Relaxed structures: TaNbN2

One point defect at a time was put into TaNbN2: Ta-on-Nb antisite (site 3 of 3); Ta vacancy (3-fold site). The perfect cell has 36 atoms. Its lattice was held, and the atoms relaxed.

A neutral Ta-on-Nb antisite (site 3 of 3) in TaNbN2 (P-6), 36-atom cell, relaxed in PBEsol (VASP):
{"group": "R3", "cell": {"a": 8.99, "c": 17.356}, "sites": [["N", "9b", 0.0722, 0.8695, 0.9161], ["N", "9b", 0.0723, 0.8695, 0.7506], ["N", "9b", 0.0723, 0.8687, 0.2497], ["N", "9b", 0.0723, 0.8688, 0.0837], ["N", "9b", 0.0725, 0.8691, 0.4169], ["N", "9b", 0.0726, 0.8692, 0.583], ["Nb", "3a", 0, 0, 0.0003], ["Nb", "3a", 0, 0, 0.1668], ["Nb", "3a", 0, 0, 0.3333], ["Nb", "3a", 0, 0, 0.4999], ["Nb", "3a", 0, 0, 0.6665], ["Nb", "9b", 0.0003, 0.6669, 0.6667], ["Ta", "3a", 0, 0, 0.8334], ["Ta", "9b", 0.0001, 0.6671, 0.5], ["Ta", "9b", 0.0002, 0.3333, 0.2495], ["Ta", "9b", 0.0002, 0.3334, 0.0838]]}

A neutral Ta vacancy (3-fold site) in TaNbN2 (P-6), 36-atom cell, relaxed in PBEsol (VASP):
{"group": "R3", "cell": {"a": 8.99, "c": 17.356}, "sites": [["N", "9b", 0.0681, 0.5337, 0.4171], ["N", "9b", 0.0709, 0.5348, 0.0837], ["N", "9b", 0.0726, 0.5357, 0.7502], ["N", "9b", 0.0732, 0.5359, 0.9158], ["N", "9b", 0.0745, 0.5366, 0.5823], ["N", "9b", 0.0747, 0.5368, 0.2512], ["Nb", "9b", 0.0013, 0.6679, 0.6675], ["Nb", "9b", 0.0013, 0.3335, 0.6674], ["Nb", "9b", 0.0015, 0.6679, 0.8327], ["Ta", "3a", 0, 0, 0.082], ["Ta", "3a", 0, 0, 0.2503], ["Ta", "3a", 0, 0, 0.418], ["Ta", "3a", 0, 0, 0.5817], ["Ta", "3a", 0, 0, 0.9162], ["Ta", "9b", 0.0002, 0.3349, 0.4992]]}
